TiWO5 (C2/c)

TiWO5 was built from NbWO5 (C2/c) by replacing Nb by V, then replacing V by Ti.

How was it computed?
We optimised the atoms and lattice with plane-wave PBEsol in our DFT code, keeping the symmetry. We then ran the hybrid HSE06 (our DFT code) and r2SCAN (VASP) on the result. For comparison we relaxed it with the machine-learned potential SevenNet-0.

Computing times, on virtual CPUs of a shared AMD EPYC server
Method | k-points | One run
PBEsol (our DFT code) | 7×7×5 | 70 s on 1 CPU
r2SCAN (VASP) | 7×7×5 | not given
HISS (our DFT code) | 4×4×3 | 58 s on 2 CPUs
HSE06 (our DFT code) | 7×7×5 | 64 s on 8 CPUs
HSE06 (VASP) | 6×6×6 | not given
SevenNet-0 | n/a | under 1 s on 1 CPU
PBEsol+DMFT (w2dynamics) | 6×6×6 | not given
One run is the wall time to compute the 14-atom cell from scratch, at fixed geometry with those k-points, plus any analysis of its bands, orbitals and charges, which differs between methods. HSE06 (VASP) takes its exact exchange from every second k-point along each axis. DMFT's k-points and times are for primitive cells, which can have fewer atoms, and one run covers its bands and all the iterations of its loop.

Spin-orbit coupling is left out of the properties listed below, though the crystal holds W.

What does the calculation predict?
Band gap (eV): PBEsol gives 2.09, HSE06 gives 3.37, r2SCAN gives 2.45
Formation energy (eV/atom): PBEsol gives −2.508
Volume per atom (Å³): PBEsol gives 14.73, SevenNet-0 gives 15.28
Bulk modulus (GPa): SevenNet-0 gives 51
Harmonic-mean electron mass (m_e): PBEsol gives 0.656, HSE06 gives 0.656, r2SCAN gives 0.685
Harmonic-mean hole mass (m_e): PBEsol gives 2.53, HSE06 gives 2.40, r2SCAN gives 2.48

In PBEsol the gap is indirect; the valence edge is mainly O p; the conduction edge is mainly W d and Ti d. Dynamical mean-field theory (PBEsol+DMFT in w2dynamics; U = 4.6 eV and J = 0.57 eV on Ti d; a static U of 8 eV on O p) describes the paramagnet at 600 K. Such results depend on U and J, and a gap is typically 0.6 eV off. The paramagnet is an insulator, whose states are 2% Ti d just below the gap and 14% just above. It has a gap of about 3.2 eV and no large unscreened d moment.

What is known of its stability?
At 0 K, PBEsol finds it unstable, with imaginary vibration at the zone centre (down to 169i cm⁻¹).

Where are the atoms?
data_TiWO5
_symmetry_space_group_name_H-M 'C2/c'
_symmetry_Int_Tables_number 15
_cell_length_a 7.718
_cell_length_b 8.122
_cell_length_c 7.416
_cell_angle_alpha 90
_cell_angle_beta 117.46
_cell_angle_gamma 90
loop_
_atom_site_label
_atom_site_fract_x
_atom_site_fract_y
_atom_site_fract_z
O1 0 0.0523 0.25
O2 0.009 0.2275 0.5683
O3 0.2783 0.0083 0.1327
Ti1 0 0.6293 0.25
W1 0 0 0

Ti has 4 O at 1.81 Å; W has 6 O at 1.90 to 1.91 Å.